Computed properties of AlB5Sb6 (P-6m2)

This crystal was derived from AlB5N6 (P-6m2; itself made from BN by substitution) by replacing N by Sb.

VASP relaxed the cell in PBE+D3(BJ), with PBE PAW potentials (B, Al, Sb), a 520 eV cutoff, Gaussian smearing of 0.1 eV.

Computing times, on virtual CPUs of a shared server
Method | k-points | One run
PBE+D3(BJ) (VASP) | 10×10×1 | 3.7 min on 1 CPU
r2SCAN+D4 (VASP) | 10×10×1 | 11 min on 1 CPU
One run is the wall time to compute the 12-atom cell from scratch, at fixed geometry with those k-points, plus any analysis of its bands, orbitals and charges, which differs between methods.

The cell's proportions changed by 50% as it relaxed. A machine-learned potential finds that this structure, once disturbed, distorts and gains at least 595 meV per atom. The density of states is a broadened average over interpolated bands, and can be 20% or more from the value at the Fermi level itself.

The crystal is hexagonal (P-6m2). Its primitive cell in POSCAR format:
AlB5Sb6
1.0
3.8992 0 0
-1.9496 3.3768 0
0 0 19.3727
B Sb Al
5 6 1
Direct
0.3333 0.6667 0.2021
0 0 0.3488
0.3333 0.6667 0.5
0 0 0.6512
0.3333 0.6667 0.7979
0.3333 0.6667 0
0.6667 0.3333 0.165
0.3333 0.6667 0.3227
0.6667 0.3333 0.5
0.3333 0.6667 0.6773
0.6667 0.3333 0.835
0 0 0

Property | PBE+D3(BJ)
Formation energy (eV/atom) | 0.970
Volume per atom (Å³) | 21.26
Density of states within 0.4 eV of E_F (states/eV per atom) | 0.32

It has no band gap in PBE+D3(BJ), and the states at the Fermi level are mainly B p and Sb p. With 13×13×2 k-points in place of 10×10×1, PBE+D3(BJ) gives a density of states within 0.4 eV of E_F of 0.36 states/eV per atom.

In PBE+D3(BJ) it is unstable against its elements.